Relaxed structures: InAlAsSb

One point defect at a time was put into InAlAsSb: Al vacancy; In-on-Al antisite; Sb vacancy. The perfect cell has 32 atoms. Its lattice was held, and the atoms relaxed.

A neutral Al vacancy in InAlAsSb (Pmm2), 32-atom cell, spin-polarized, relaxed in PBE (VASP):
{"group": "Fmm2", "cell": {"a": 17.404, "b": 17.592, "c": 12.397}, "sites": [["Al", "4a", 0, 0, 0.4939], ["Al", "8b", 0.25, 0.25, 0.4909], ["Al", "8c", 0, 0.2439, 0.9946], ["Al", "8d", 0.2476, 0, 0.4861], ["As", "8d", 0.1218, 0, 0.3824], ["As", "8d", 0.1234, 0, 0.8991], ["As", "16e", 0.1239, 0.2499, 0.8839], ["In", "16e", 0.1174, 0.125, 0.2551], ["In", "16e", 0.1269, 0.1201, 0.767], ["Sb", "8c", 0, 0.1033, 0.094], ["Sb", "8c", 0, 0.1274, 0.6189], ["Sb", "16e", 0.2488, 0.1242, 0.1147]]}

A neutral In-on-Al antisite in InAlAsSb (Pmm2), 32-atom cell, relaxed in PBE (VASP):
{"group": "Fmm2", "cell": {"a": 17.404, "b": 17.592, "c": 12.397}, "sites": [["Al", "4a", 0, 0, 0.4916], ["Al", "8b", 0.25, 0.25, 0.4916], ["Al", "8c", 0, 0.2477, 0.4911], ["Al", "8d", 0.2475, 0, 0.4901], ["As", "8d", 0.1236, 0, 0.3841], ["As", "8d", 0.1318, 0, 0.8784], ["As", "16e", 0.1254, 0.2496, 0.8855], ["In", "4a", 0, 0, 0.9942], ["In", "16e", 0.1263, 0.1257, 0.2608], ["In", "16e", 0.1264, 0.126, 0.7574], ["Sb", "8c", 0, 0.1239, 0.6159], ["Sb", "8c", 0, 0.132, 0.1214], ["Sb", "16e", 0.2493, 0.1249, 0.1135]]}

A neutral Sb vacancy in InAlAsSb (Pmm2), 32-atom cell, spin-polarized, relaxed in PBE (VASP):
{"group": "Fmm2", "cell": {"a": 17.404, "b": 17.592, "c": 12.397}, "sites": [["Al", "8c", 0, 0.1206, 0.1054], ["Al", "8c", 0, 0.1296, 0.6208], ["Al", "16e", 0.2489, 0.1223, 0.1182], ["As", "16e", 0.1239, 0.1224, 0.5132], ["As", "16e", 0.1264, 0.124, 0.0055], ["In", "8d", 0.0879, 0, 0.3819], ["In", "8d", 0.1331, 0, 0.8771], ["In", "16e", 0.1258, 0.2462, 0.3863], ["Sb", "4a", 0, 0, 0.7411], ["Sb", "8b", 0.25, 0.25, 0.2389], ["Sb", "8c", 0, 0.2411, 0.2422], ["Sb", "8d", 0.2301, 0, 0.2469]]}
